Relaxed structures: CoCuAl2

In CoCuAl2, every Cu atom was replaced by Ni or Ag. Each began in the structure of CoCuAl2, and the atoms and the lattice relaxed within its symmetry.

CoCuAl2 (P4/mmm), spin-polarized, relaxed in LDA (CP2K):
{"group": "P4/mmm", "cell": {"a": 2.808, "c": 5.911}, "sites": [["Al", "2h", 0.5, 0.5, 0.2657], ["Co", "1b", 0, 0, 0.5], ["Cu", "1a", 0, 0, 0]]}

CoAgAl2 (P4/mmm), spin-polarized, relaxed in LDA (CP2K):
{"group": "P4/mmm", "cell": {"a": 2.825, "c": 6.625}, "sites": [["Ag", "1a", 0, 0, 0], ["Al", "2h", 0.5, 0.5, 0.293], ["Co", "1b", 0, 0, 0.5]]}

CoAgAl2 (P4/mmm), held on the lattice of CoCuAl2, spin-polarized, relaxed in PBEsol (GPAW) (doubtful):
{"group": "P4/mmm", "cell": {"a": 2.855, "c": 5.956}, "sites": [["Ag", "1a", 0, 0, 0], ["Al", "2h", 0.5, 0.5, 0.2823], ["Co", "1b", 0, 0, 0.5]]}

CoAgAl2 (P4/mmm), held on the lattice of CoCuAl2, spin-polarized, relaxed in LDA (CP2K):
{"group": "P4/mmm", "cell": {"a": 2.808, "c": 5.911}, "sites": [["Ag", "1a", 0, 0, 0], ["Al", "2h", 0.5, 0.5, 0.2842], ["Co", "1b", 0, 0, 0.5]]}
